Orthorhombic SrMnNiGe2 from first principles

SrMnNiGe2 was modelled from SrMnNiGe2 (I-4m2) by rearranging the Mn and Ni atoms into a pattern of space group F222.

Our DFT code relaxed the cell in r2SCAN, with our DFT code's soft PAW datasets, plane waves to 500 eV, Gaussian smearing of 0.1 eV. That geometry also served for the hybrid HSE06 (our DFT code). A copy was also relaxed with the machine-learned potential PET-OMat-S.

Computing times, on virtual CPUs of a shared AMD EPYC server
Method | k-points | One run
r2SCAN (our DFT code) | 6×6×6 | 3.4 min on 6 CPUs
r2SCAN (GPAW) | 6×6×6 | not given
r2SCAN+rVV10 (our DFT code) | 6×6×6 | 3 min on 2 CPUs
HSE06 (our DFT code) | 6×6×6 | 4.9 min on 16 CPUs
PET-OMat-S | n/a | under 1 s on 1 CPU
PBEsol+DMFT (w2dynamics) | 6×6×6 | not given
One run is the wall time to compute the 15-atom cell from scratch, at fixed geometry with those k-points, plus any analysis of its bands, orbitals and charges, which differs between methods. DMFT's k-points and times are for primitive cells, which can have fewer atoms, and one run covers its bands and all the iterations of its loop.

r2SCAN tends to overstate a metal's moments. The formation energy's elemental references include antiferromagnetic fcc Mn. HSE06 tends to make a metal's bands too wide and its moments too large, so a GGA is often nearer to measurement. The spins were started parallel, and another order may lie lower.

{"space_group": "F222 (No. 22)", "abc_angstrom": [5.942, 10.586, 18.055], "angles": [90, 90, 90], "sites": [["Mn", "8h", 0.25, 0.25, 0.0824], ["Ni", "4d", 0.25, 0.25, 0.75], ["Ni", "8h", 0.25, 0.25, 0.58], ["Mn", "4c", 0.25, 0.25, 0.25], ["Ge", "16k", 0.0206, 0.1322, 0.8341], ["Ge", "8f", 0, 0.3719, 0], ["Sr", "4a", 0, 0, 0], ["Sr", "8g", 0, 0, 0.3338]]}

Property | r2SCAN | HSE06 | PET-OMat-S
Formation energy (eV/atom) | −0.472 | n/a | −0.391
Spin moment per atom (μB) | 0.74 | 0.87 | n/a
Volume per atom (Å³) | 18.93 | n/a | 18.64
Bulk modulus (GPa) | n/a | n/a | 43

It has no band gap in r2SCAN. It has none in HSE06 either. Dynamical mean-field theory (PBEsol+DMFT in w2dynamics; U = 6 eV and J = 0.76 eV on Mn d; U = 8.5 eV and J = 0.93 eV on Ni d) describes the paramagnet at 600 K. Such results depend on U and J. The paramagnet is a bad metal, in which d electrons of Mn scatter too strongly to form quasiparticles, so it has no mass enhancement. It has unscreened d moments of up to 3.3 μB.

At 0 K, PET-OMat-S finds no imaginary vibration in a supercell of 60 atoms. In r2SCAN another ordering, of space group F222, lies 17 meV/atom lower.